Relaxed structures: Pd4CuSn

Films of Pd4CuSn were cut with (010) or (100) faces. Each has the bulk's composition, and bare surfaces. Indices refer to the conventional cell of the ordered crystal (C2/m). The in-plane lattice was held at the bulk's, and all atoms relaxed.

Pd4CuSn (C2/m), relaxed in PBEsol:
{"group": "C2/m", "cell": {"a": 4.652, "b": 8.585, "c": 4.632, "beta": 105.11}, "sites": [["Cu", "2a", 0, 0, 0], ["Pd", "4g", 0, 0.3361, 0], ["Pd", "4h", 0, 0.1605, 0.5], ["Sn", "2d", 0, 0.5, 0.5]]}

The (010) surface of Pd4CuSn (C2/m), 8.6 Å film, relaxed in r2SCAN:
12
Lattice="4.6242 0.0495 0 -1.1635 4.4976 0 0 0 20.1058" pbc="T T F"
Pd 0 0 6.522
Pd 1.73 2.274 6.516
Sn 2.312 0.025 7.862
Cu -0.582 2.249 7.91
Pd 0 0 9.302
Pd 1.73 2.274 9.272
Pd 2.312 0.025 10.834
Pd -0.582 2.249 10.803
Cu 0 0 12.196
Sn 1.73 2.274 12.243
Pd 2.312 0.025 13.59
Pd -0.582 2.249 13.584

The (010) surface of Pd4CuSn (C2/m), 8.6 Å film, relaxed in PBEsol:
12
Lattice="4.6315 0.0006 0 -1.2129 4.4914 0 0 0 20.1058" pbc="T T F"
Pd 0 0 6.582
Pd 1.709 2.246 6.573
Sn 2.316 0 7.894
Cu -0.606 2.246 7.949
Pd 0 0 9.33
Pd 1.709 2.246 9.296
Pd 2.316 0 10.81
Pd -0.606 2.246 10.776
Cu 0 0 12.157
Sn 1.709 2.246 12.212
Pd 2.316 0 13.533
Pd -0.606 2.246 13.524

The (100) surface of Pd4CuSn (C2/m), 9.0 Å film, relaxed in r2SCAN:
24
Lattice="8.7483 0 0 0 4.6242 0 0 0 19.7378" pbc="T T F"
Sn 0 1.587 6.394
Pd 2.99 1.582 6.524
Pd 5.758 1.582 6.524
Pd 1.435 3.888 6.56
Cu 4.374 3.873 6.562
Pd 7.314 3.888 6.56
Pd 1.382 1.091 8.726
Sn 4.374 1.082 8.743
Pd 7.366 1.091 8.726
Cu 0 3.387 8.742
Pd 2.957 3.401 8.766
Pd 5.791 3.401 8.766
Sn 0 0.513 10.995
Pd 2.992 0.504 11.012
Pd 5.756 0.504 11.012
Pd 1.417 2.818 10.972
Cu 4.374 2.832 10.996
Pd 7.331 2.818 10.972
Pd 1.384 0.013 13.214
Pd 7.364 0.013 13.214
Cu 0 2.347 13.176
Pd 2.94 2.332 13.178
Pd 5.809 2.332 13.178
Sn 4.374 0.008 13.344

The (100) surface of Pd4CuSn (C2/m), 9.0 Å film, relaxed in PBEsol:
24
Lattice="8.5852 0 0 0 4.6315 0 0 0 19.7378" pbc="T T F"
Sn 0 1.674 6.407
Pd 2.925 1.671 6.53
Pd 5.661 1.671 6.53
Pd 1.424 3.979 6.571
Cu 4.293 3.959 6.571
Pd 7.161 3.979 6.571
Pd 1.368 1.112 8.733
Sn 4.293 1.103 8.747
Pd 7.218 1.112 8.733
Cu 0 3.413 8.744
Pd 2.89 3.425 8.772
Pd 5.695 3.425 8.772
Sn 0 0.495 10.991
Pd 2.925 0.486 11.005
Pd 5.66 0.486 11.005
Pd 1.402 2.804 10.966
Cu 4.293 2.816 10.994
Pd 7.183 2.804 10.966
Cu 0 2.271 13.167
Pd 2.869 2.25 13.167
Pd 5.717 2.25 13.167
Pd 1.368 4.559 13.208
Pd 7.217 4.559 13.208
Sn 4.293 4.556 13.331
